Tetragonal Ca2CuO4 from first principles

This crystal was modelled from Sr2CuO4 (I4/mmm) by replacing Sr by Ca.

Method
Structure relaxed by r2SCAN in our DFT code. Relaxed separately: the hybrid HSE06 (our DFT code) and PBEsol (our DFT code).

Computing times, on virtual CPUs of a shared AMD EPYC server
Method | k-points | One run
r2SCAN (our DFT code) | 9×9×9 | 38 s on 1 CPU
PBEsol (our DFT code) | 9×9×9 | 25 s on 1 CPU
r2SCAN (our DFT code, second run) | 9×9×9 | 23 s on 1 CPU
TM (VASP) | 9×9×9 | not given
HSE06 (our DFT code) | 7×7×7 | 63 s on 2 CPUs
RPA@r2SCAN (VASP) | n/a | not given
PBEsol+DMFT (w2dynamics) | 12×12×12 | not given
One run is the wall time to compute the 7-atom cell from scratch, at fixed geometry with those k-points, plus any analysis of its bands, orbitals and charges, which differs between methods. The RPA's time for a cell covers about twenty starts of its program, on the primitive cell and several k-meshes, which count as one run. DMFT's k-points and times are for primitive cells, which can have fewer atoms, and one run covers its bands and all the iterations of its loop.

A machine-learned potential finds that this structure, once disturbed, distorts and gains at least 10 meV per atom. HSE06 tends to make a metal's bands too wide and its moments too large, so a GGA is often nearer to measurement. The density of states is a broadened average over interpolated bands, and can be 20% or more from the value at the Fermi level itself.

Structure
data_Ca2CuO4
_symmetry_space_group_name_H-M 'I4/mmm'
_symmetry_Int_Tables_number 139
_cell_length_a 3.743
_cell_length_b 3.743
_cell_length_c 11.575
_cell_angle_alpha 90
_cell_angle_beta 90
_cell_angle_gamma 90
loop_
_atom_site_label
_atom_site_fract_x
_atom_site_fract_y
_atom_site_fract_z
O1 0 0.5 0
O2 0 0 0.1632
Cu1 0 0 0
Ca1 0 0 0.3595

Stability
At 0 K, r2SCAN finds no imaginary vibration at the zone centre, though the machine-learned potential MACE-MPA-0 finds it unstable, with imaginary vibration in a supercell of 56 atoms (down to 119i cm⁻¹). The RPA's numerical error is about 5 meV per atom in a crystal with a clear gap and 15 in one without, or at times three times that, so it doesn't resolve smaller differences. In RPA@r2SCAN (VASP), at the r2SCAN geometry, this crystal's formation energy from the elements is −1.970 eV/atom.

Properties
Formation energy (eV/atom): r2SCAN gives −2.043, HSE06 gives −1.684, PBEsol gives −1.904
Volume per atom (Å³): r2SCAN gives 11.59, HSE06 gives 11.61, PBEsol gives 11.49
Bulk modulus (GPa): HSE06 gives 135, PBEsol gives 133
Density of states at E_F (states/eV per atom): r2SCAN gives 0.25, HSE06 gives 0.08, PBEsol gives 0.41
Shear modulus (GPa): PBEsol gives 68
Debye temperature from elasticity (K): PBEsol gives 585

It has no band gap in r2SCAN, and the states at the Fermi level are mainly O p. It has none in HSE06 either. Dynamical mean-field theory (PBEsol+DMFT in w2dynamics; U = 9.4 eV and J = 0.98 eV on Cu d; a static U of 8 eV on O p) describes the paramagnet at 600 K. Such results depend on U and J, and some true Mott insulators stay metals. The paramagnet is a Fermi liquid. It has a mass enhancement of 1.1 and no large unscreened d moment.